Relaxed structures: Ca2B2SiO7

In Ca2B2SiO7, one O atom in 28 (next to 2 B) was replaced by S or Cl. All runs used one cell of 48 atoms, in which the atoms and the lattice relaxed.

Ca2B2SiO7 (P-421m), relaxed in r2SCAN:
{"group": "P-42_1m", "cell": {"a": 7.103, "c": 4.806}, "sites": [["B", "4e", 0.1329, 0.3671, 0.9619], ["Ca", "4e", 0.1604, 0.6604, 0.4895], ["O", "2c", 0, 0.5, 0.8413], ["O", "4e", 0.1441, 0.3559, 0.2487], ["O", "8f", 0.0788, 0.1763, 0.813], ["Si", "2a", 0, 0, 0]]}

Ca2B2SiO7 (P-421m), relaxed in r2SCAN+rVV10:
{"group": "P-42_1m", "cell": {"a": 7.087, "c": 4.788}, "sites": [["B", "4e", 0.1331, 0.3669, 0.9614], ["Ca", "4e", 0.1602, 0.6602, 0.4895], ["O", "2c", 0, 0.5, 0.841], ["O", "4e", 0.1444, 0.3556, 0.2492], ["O", "8f", 0.0788, 0.1763, 0.8118], ["Si", "2a", 0, 0, 0]]}

S substituting for O (next to 2 B) in Ca2B2SiO7 (P-421m), 1 in 28, relaxed in r2SCAN:
{"group": "Imm2", "cell": {"a": 10.061, "b": 10.304, "c": 9.766}, "sites": [["B", "4c", 0.132, 0, 0.2337], ["B", "4c", 0.134, 0, 0.7351], ["B", "4d", 0, 0.334, 0.2569], ["B", "4d", 0, 0.3675, 0.7715], ["Ca", "4c", 0.161, 0.5, 0.0084], ["Ca", "4c", 0.1645, 0.5, 0.5229], ["Ca", "4d", 0, 0.1546, 0.9876], ["Ca", "4d", 0, 0.1584, 0.4984], ["O", "2a", 0, 0, 0.1727], ["O", "2a", 0, 0, 0.6746], ["O", "2b", 0, 0.5, 0.8306], ["O", "4c", 0.1453, 0, 0.3745], ["O", "4c", 0.1455, 0, 0.8756], ["O", "4d", 0, 0.3341, 0.1154], ["O", "4d", 0, 0.3554, 0.6296], ["O", "8e", 0.1193, 0.2772, 0.3361], ["O", "8e", 0.1216, 0.3001, 0.8421], ["O", "8e", 0.2026, 0.1227, 0.6618], ["O", "8e", 0.203, 0.12, 0.1568], ["S", "2b", 0, 0.5, 0.3274], ["Si", "8e", 0.2477, 0.2546, 0.7472]]}

S substituting for O (next to 2 B) in Ca2B2SiO7 (P-421m), 1 in 28, relaxed in PBEsol:
{"group": "Imm2", "cell": {"a": 10.051, "b": 10.287, "c": 9.734}, "sites": [["B", "4c", 0.1326, 0, 0.2333], ["B", "4c", 0.1345, 0, 0.7345], ["B", "4d", 0, 0.3338, 0.2571], ["B", "4d", 0, 0.3671, 0.772], ["Ca", "4c", 0.1609, 0.5, 0.0082], ["Ca", "4c", 0.1641, 0.5, 0.5229], ["Ca", "4d", 0, 0.1542, 0.9876], ["Ca", "4d", 0, 0.158, 0.4982], ["O", "2a", 0, 0, 0.172], ["O", "2a", 0, 0, 0.6738], ["O", "2b", 0, 0.5, 0.8313], ["O", "4c", 0.1455, 0, 0.3753], ["O", "4c", 0.1457, 0, 0.8763], ["O", "4d", 0, 0.3341, 0.1145], ["O", "4d", 0, 0.3551, 0.629], ["O", "8e", 0.1189, 0.2772, 0.3371], ["O", "8e", 0.1211, 0.3, 0.8433], ["O", "8e", 0.2026, 0.122, 0.6608], ["O", "8e", 0.2028, 0.1194, 0.1559], ["S", "2b", 0, 0.5, 0.3277], ["Si", "8e", 0.2476, 0.2544, 0.7472]]}

S substituting for O (next to 2 B) in Ca2B2SiO7 (P-421m), 1 in 28, relaxed in r2SCAN+rVV10:
{"group": "Imm2", "cell": {"a": 10.038, "b": 10.281, "c": 9.724}, "sites": [["B", "4c", 0.1323, 0, 0.2335], ["B", "4c", 0.1344, 0, 0.7348], ["B", "4d", 0, 0.3336, 0.257], ["B", "4d", 0, 0.3673, 0.7718], ["Ca", "4c", 0.1606, 0.5, 0.0086], ["Ca", "4c", 0.1642, 0.5, 0.5225], ["Ca", "4d", 0, 0.1541, 0.9875], ["Ca", "4d", 0, 0.1581, 0.4987], ["O", "2a", 0, 0, 0.1725], ["O", "2a", 0, 0, 0.6747], ["O", "2b", 0, 0.5, 0.8306], ["O", "4c", 0.1456, 0, 0.3749], ["O", "4c", 0.1461, 0, 0.8759], ["O", "4d", 0, 0.3336, 0.1149], ["O", "4d", 0, 0.355, 0.6292], ["O", "8e", 0.1194, 0.2772, 0.3369], ["O", "8e", 0.1216, 0.3001, 0.8428], ["O", "8e", 0.2026, 0.1227, 0.6612], ["O", "8e", 0.2029, 0.12, 0.1562], ["S", "2b", 0, 0.5, 0.3265], ["Si", "8e", 0.2476, 0.2545, 0.7472]]}

Cl substituting for O (next to 2 B) in Ca2B2SiO7 (P-421m), 1 in 28, relaxed in r2SCAN:
{"group": "Imm2", "cell": {"a": 10.083, "b": 10.37, "c": 9.791}, "sites": [["B", "4c", 0.1311, 0, 0.2354], ["B", "4c", 0.134, 0, 0.7378], ["B", "4d", 0, 0.3128, 0.2549], ["B", "4d", 0, 0.3687, 0.7702], ["Ca", "4c", 0.1642, 0.5, 0.0054], ["Ca", "4c", 0.1649, 0.5, 0.5227], ["Ca", "4d", 0, 0.1547, 0.9868], ["Ca", "4d", 0, 0.1582, 0.5029], ["Cl", "2b", 0, 0.5, 0.3244], ["O", "2a", 0, 0, 0.1737], ["O", "2a", 0, 0, 0.6773], ["O", "2b", 0, 0.5, 0.83], ["O", "4c", 0.1432, 0, 0.3762], ["O", "4c", 0.1452, 0, 0.8778], ["O", "4d", 0, 0.3338, 0.118], ["O", "4d", 0, 0.3573, 0.6282], ["O", "8e", 0.1176, 0.2751, 0.3329], ["O", "8e", 0.1212, 0.301, 0.8407], ["O", "8e", 0.2027, 0.1181, 0.1584], ["O", "8e", 0.2028, 0.1214, 0.6639], ["Si", "8e", 0.2462, 0.2555, 0.7447]]}

Cl substituting for O (next to 2 B) in Ca2B2SiO7 (P-421m), 1 in 28, relaxed in PBEsol:
{"group": "Imm2", "cell": {"a": 10.07, "b": 10.358, "c": 9.746}, "sites": [["B", "4c", 0.1316, 0, 0.2352], ["B", "4c", 0.1345, 0, 0.7375], ["B", "4d", 0, 0.3144, 0.2551], ["B", "4d", 0, 0.3681, 0.7708], ["Ca", "4c", 0.164, 0.5, 0.0049], ["Ca", "4c", 0.1644, 0.5, 0.5229], ["Ca", "4d", 0, 0.1543, 0.9872], ["Ca", "4d", 0, 0.1576, 0.5023], ["Cl", "2b", 0, 0.5, 0.3238], ["O", "2a", 0, 0, 0.1733], ["O", "2a", 0, 0, 0.6768], ["O", "2b", 0, 0.5, 0.8305], ["O", "4c", 0.1433, 0, 0.3774], ["O", "4c", 0.1454, 0, 0.8791], ["O", "4d", 0, 0.3345, 0.1166], ["O", "4d", 0, 0.3567, 0.6272], ["O", "8e", 0.1176, 0.2759, 0.334], ["O", "8e", 0.1208, 0.3009, 0.8419], ["O", "8e", 0.2023, 0.1175, 0.1576], ["O", "8e", 0.2029, 0.1201, 0.663], ["Si", "8e", 0.246, 0.2552, 0.7442]]}

Cl substituting for O (next to 2 B) in Ca2B2SiO7 (P-421m), 1 in 28, relaxed in r2SCAN+rVV10:
{"group": "Imm2", "cell": {"a": 10.057, "b": 10.338, "c": 9.738}, "sites": [["B", "4c", 0.1315, 0, 0.2351], ["B", "4c", 0.1344, 0, 0.7375], ["B", "4d", 0, 0.3133, 0.2551], ["B", "4d", 0, 0.3684, 0.7705], ["Ca", "4c", 0.1632, 0.5, 0.0059], ["Ca", "4c", 0.1643, 0.5, 0.5221], ["Ca", "4d", 0, 0.1543, 0.9872], ["Ca", "4d", 0, 0.1578, 0.5027], ["Cl", "2b", 0, 0.5, 0.3227], ["O", "2a", 0, 0, 0.1735], ["O", "2a", 0, 0, 0.6773], ["O", "2b", 0, 0.5, 0.83], ["O", "4c", 0.1436, 0, 0.3767], ["O", "4c", 0.1457, 0, 0.8783], ["O", "4d", 0, 0.3341, 0.1172], ["O", "4d", 0, 0.3566, 0.6276], ["O", "8e", 0.1179, 0.2756, 0.3338], ["O", "8e", 0.1213, 0.3009, 0.8416], ["O", "8e", 0.2026, 0.1184, 0.1577], ["O", "8e", 0.2029, 0.1213, 0.6632], ["Si", "8e", 0.2461, 0.2553, 0.7449]]}
